Computed properties of Mo2Ru3Ni (P3m1)

The starting structure is that of Ru (P6_3/mmc), with 1/3 of the Ru replaced by Mo and 1/6 of the Ru replaced by Ni in one ordered arrangement.

Our DFT code relaxed the cell in r2SCAN, with our DFT code's soft PAW datasets, plane waves to 500 eV, Gaussian smearing of 0.1 eV. That geometry also served for the hybrid HSE06 (our DFT code). A copy was also relaxed with PBEsol (our DFT code).

Computing times, on virtual CPUs of a shared AMD EPYC server
Method | k-points | One run
r2SCAN (our DFT code) | 16×16×3 | 73 s on 1 CPU
r2SCAN (VASP) | 16×16×3 | not given
PBEsol (our DFT code) | 16×16×3 | 48 s on 1 CPU
r2SCAN+rVV10 (our DFT code) | 16×16×3 | 47 s on 1 CPU
HSE06 (our DFT code) | 15×15×3 | 78 s on 8 CPUs
HSE12s (our DFT code) | 15×15×3 | 79 s on 8 CPUs
One run is the wall time to compute the 6-atom cell from scratch, at fixed geometry with those k-points, plus any analysis of its bands, orbitals and charges, which differs between methods.

The properties listed below are for a state with no moment on Ni. HSE06 tends to make a metal's bands too wide and its moments too large, so a GGA is often nearer to measurement. The density of states is a broadened average over interpolated bands, and can be 20% or more from the value at the Fermi level itself.

{"space_group": "P3m1 (No. 156)", "abc_angstrom": [2.721, 2.721, 12.894], "angles": [90, 90, 120], "sites": [["Ni", "1b", 0.3333, 0.6667, 0.9205], ["Mo", "1a", 0, 0, 0.414], ["Mo", "1a", 0, 0, 0.7592], ["Ru", "1a", 0, 0, 0.0783], ["Ru", "1b", 0.3333, 0.6667, 0.2402], ["Ru", "1b", 0.3333, 0.6667, 0.5878]]}

Property | Method and value
Formation energy (eV/atom) | r2SCAN gives 0.127, PBEsol gives 0.095
Volume per atom (Å³) | r2SCAN gives 13.78, PBEsol gives 13.58
Bulk modulus (GPa) | PBEsol gives 293
Density of states at E_F (states/eV per atom) | r2SCAN gives 1.02, HSE06 gives 0.79, PBEsol gives 1.05
Shear modulus (GPa) | PBEsol gives 122
Debye temperature from elasticity (K) | PBEsol gives 460

It has no band gap in r2SCAN, and the states at the Fermi level are mainly Ru d and Mo d. It has none in HSE06 or HSE12s either.

At 0 K, PBEsol finds no imaginary vibration at the zone centre. In r2SCAN it is unstable against its elements.